Relaxed structures: HfSnO4

In HfSnO4, every O atom was replaced by S or Se. Each began in the structure of HfSnO4, and the atoms and the lattice relaxed within its symmetry.

HfSnS4 (P-4m2), unstable to distortion according to a learned potential, relaxed in PBEsol (VASP):
{"group": "P-4m2", "cell": {"a": 4.323, "c": 6.683}, "sites": [["Hf", "1a", 0, 0, 0], ["S", "2g", 0, 0.5, 0.3013], ["S", "2g", 0, 0.5, 0.825], ["Sn", "1c", 0.5, 0.5, 0.5]]}

HfSnSe4 (P-4m2), unstable to distortion according to a learned potential, relaxed in PBEsol (VASP):
{"group": "P-4m2", "cell": {"a": 4.553, "c": 7.037}, "sites": [["Hf", "1a", 0, 0, 0], ["Se", "2g", 0, 0.5, 0.2937], ["Se", "2g", 0, 0.5, 0.8233], ["Sn", "1c", 0.5, 0.5, 0.5]]}
